Relaxed structures: In5P3As2

The amount of Sn in In5P3As2 was varied, by putting it in place of one P atom (site 1 of 3) in cells of 30 and 20 atoms. In each cell the atoms and the lattice relaxed.

Sn substituting for P (site 1 of 3) in In5P3As2 (Cm), 11.1% Sn, relaxed in PBEsol (VASP):
30
Lattice="7.0603 -6.3764 -0.0078 7.0603 6.3764 -0.0078 -5.1448 0 9.0044" pbc="T T T"
As 9.652 -2.141 0.436
As 2.524 0 0.417
As 9.652 2.141 0.436
In 3.232 -2.094 1.833
In 10.377 0 1.771
In 3.232 2.094 1.833
P 5.762 -2.122 2.198
P 5.762 2.122 2.198
P -1.252 0 2.257
In 6.466 0 3.461
In 6.341 -4.222 3.553
In 6.341 4.222 3.553
As 9.035 0 4.03
As 1.857 -2.14 4.079
As 1.857 2.14 4.079
In 2.593 -4.247 5.467
In 2.425 0 5.503
In 2.593 4.247 5.467
P 5.134 -4.294 5.815
Sn 5.117 0 5.846
P 5.134 4.294 5.815
In -1.302 0 7.146
In 5.87 -2.266 7.171
In 5.87 2.266 7.171
P 1.31 -4.227 7.683
P 1.18 0 7.72
P 1.31 4.227 7.683
In 1.904 -2.117 8.991
In 8.898 0 8.983
In 1.904 2.117 8.991

Sn substituting for P (site 1 of 3) in In5P3As2 (Cm), 16.7% Sn, relaxed in PBEsol (VASP):
20
Lattice="-7.0846 2.0939 -0.0179 0.0108 8.4112 0.0001 -1.9586 -2.1054 -9.1682" pbc="T T T"
In -9.032 4.227 -9.18
As -6.471 0.021 -8.729
As -6.455 4.169 -8.672
In -5.757 2.075 -7.258
In -5.739 6.317 -7.329
P -3.231 2.128 -6.963
P -3.206 6.278 -6.948
In -2.605 0.014 -5.69
In -2.644 4.186 -5.545
As -7.137 6.263 -5.069
As -7.136 2.118 -5.037
In -6.419 4.198 -3.586
In -6.6 8.386 -3.629
Sn -3.886 8.411 -3.285
P -3.856 4.2 -3.249
In -3.102 2.197 -1.792
In -3.178 6.205 -1.764
P -0.591 2.14 -1.328
P -0.674 6.283 -1.35
In -0.035 8.39 -0.034
